Relaxed structures: CSe2

The crystal structure of CSe2 was changed from Pnma to Pa-3, octahedral (1T), Pna21 or P42/mnm. The composition was held, and the atoms and the lattice relaxed within each structure's symmetry.

CSe2 (Pnma), relaxed in r2SCAN+rVV10 (our DFT code):
{"group": "Pnma", "cell": {"a": 8.619, "b": 6.734, "c": 5.915}, "sites": [["C", "4c", 0.1317, 0.25, 0.4992], ["Se", "4c", 0.0124, 0.25, 0.7266], ["Se", "4c", 0.2482, 0.75, 0.7725]]}

CSe2 (Pnma), relaxed in rVV10 (VASP):
{"group": "Pnma", "cell": {"a": 8.682, "b": 6.691, "c": 5.834}, "sites": [["C", "4c", 0.1326, 0.25, 0.5004], ["Se", "4c", 0.0122, 0.25, 0.7347], ["Se", "4c", 0.2459, 0.75, 0.7675]]}

CSe2 (Pnma), relaxed in LDA (our DFT code):
{"group": "Pnma", "cell": {"a": 8.235, "b": 6.447, "c": 5.657}, "sites": [["C", "4c", 0.1344, 0.25, 0.4979], ["Se", "4c", 0.0119, 0.25, 0.738], ["Se", "4c", 0.2412, 0.75, 0.7597]]}

CSe2 (Pa-3), relaxed in r2SCAN+rVV10 (our DFT code):
{"group": "Pa-3", "cell": {"a": 7.061}, "sites": [["C", "4a", 0, 0, 0], ["Se", "8c", 0.1384, 0.1384, 0.1384]]}

CSe2 (Pa-3), relaxed in rVV10 (VASP):
{"group": "Pa-3", "cell": {"a": 7.037}, "sites": [["C", "4a", 0, 0, 0], ["Se", "8c", 0.141, 0.141, 0.141]]}

CSe2 (Pa-3), relaxed in LDA (our DFT code):
{"group": "Pa-3", "cell": {"a": 6.763}, "sites": [["C", "4a", 0, 0, 0], ["Se", "8c", 0.1443, 0.1443, 0.1443]]}

CSe2 (P-3m1), unstable to distortion according to a learned potential, relaxed in rVV10 (VASP):
{"group": "P-3m1", "cell": {"a": 3.162, "c": 6.11}, "sites": [["C", "1a", 0, 0, 0], ["Se", "2d", "1/3", "2/3", 0.2313]]}

CSe2 (Pna21), relaxed in r2SCAN+rVV10 (our DFT code):
{"group": "Pna2_1", "cell": {"a": 12.143, "b": 4.073, "c": 7.082}, "sites": [["C", "4a", 0.1228, 0.3133, 0.1026], ["Se", "4a", 0.0113, 0.1838, 0.98], ["Se", "4a", 0.2343, 0.4435, 0.2254]]}

CSe2 (Pna21), relaxed in rVV10 (VASP):
{"group": "Pna2_1", "cell": {"a": 12.013, "b": 4.063, "c": 7.078}, "sites": [["C", "4a", 0.1227, 0.3191, 0.1023], ["Se", "4a", 0.0076, 0.1815, 0.9816], ["Se", "4a", 0.2374, 0.4579, 0.2241]]}

CSe2 (Pna21), relaxed in LDA (our DFT code):
{"group": "Pna2_1", "cell": {"a": 11.468, "b": 3.914, "c": 6.833}, "sites": [["C", "4a", 0.1207, 0.31, 0.1019], ["Se", "4a", 0.0043, 0.1575, 0.9779], ["Se", "4a", 0.2364, 0.4634, 0.2282]]}

CSe2 (P42/mnm), relaxed in r2SCAN+rVV10 (our DFT code):
{"group": "P4_2/mnm", "cell": {"a": 5.522, "c": 5.875}, "sites": [["C", "2a", 0, 0, 0], ["Se", "4f", 0.2165, 0.2165, 0]]}

CSe2 (P42/mnm), relaxed in rVV10 (VASP):
{"group": "P4_2/mnm", "cell": {"a": 5.534, "c": 5.782}, "sites": [["C", "2a", 0, 0, 0], ["Se", "4f", 0.2193, 0.2193, 0]]}

CSe2 (P42/mnm), relaxed in LDA (our DFT code):
{"group": "P4_2/mnm", "cell": {"a": 5.432, "c": 5.363}, "sites": [["C", "2a", 0, 0, 0], ["Se", "4f", 0.2197, 0.2197, 0]]}
